Monoclinic In2Ga3P2As3 from first principles

The starting structure is that of GaAs (F-43m), with 2/5 of the As replaced by P and 2/5 of the Ga replaced by In in one ordered arrangement.

How was it computed?
PBEsol: plane-wave DFT (VASP), gave the structure
HSE06@PBE: hybrid DFT (GPAW), at the PBEsol geometry
MACE-MPA-0: machine-learned potential, relaxed for itself

Computing times, on virtual CPUs of a shared server
Method | k-points | One run
PBEsol (VASP) | 6×6×6 | not given
r2SCAN (GPAW) | 6×6×6 | 12 min on 8 CPUs
HSE06@PBE (GPAW) | 3×3×3 | 5.4 min on 2 CPUs
MACE-MPA-0 | n/a | under 1 s on 1 CPU
One run is the wall time to compute the 10-atom cell from scratch, at fixed geometry with those k-points, plus any analysis of its bands, orbitals and charges, which differs between methods.

The formation energy's elemental references include orthorhombic P.

What does the calculation predict?
Band gap (eV): PBEsol gives 0.39, HSE06@PBE gives 1.22
Formation energy (eV/atom): PBEsol gives −0.271, MACE-MPA-0 gives −0.306
Volume per atom (Å³): PBEsol gives 23.64, MACE-MPA-0 gives 24.80
Bulk modulus (GPa): MACE-MPA-0 gives 63
Harmonic-mean electron mass (m_e): PBEsol gives 0.032
Harmonic-mean hole mass (m_e): PBEsol gives 0.08

In PBEsol the gap is direct; the valence edge is mainly As p and P p; the conduction edge is mainly Ga s and As s. The tight-binding model GFN1-xTB has no result, as it failed a test of convergence.

What is known of its stability?
At 0 K, MACE-MPA-0 finds no imaginary vibration in a supercell of 80 atoms.

Where are the atoms?
Monoclinic, Cm (No. 8), with a = 13.439 Å, b = 4.057 Å, c = 9.950 Å, β = 119.4°
P 2a (0.2149, 0, 0.574), 2a (0.9974, 0, 0.729)
Ga 2a (0.4006, 0, 0.602), 2a (0.8011, 0, 0.200), 2a (0.1933, 0, 0.796)
As 2a (0.6064, 0, 0.153), 2a (0.3939, 0, 0.350), 2a (0.7882, 0, 0.945)
In 2a (0.9960, 0, 0.984), 2a (0.6084, 0, 0.417)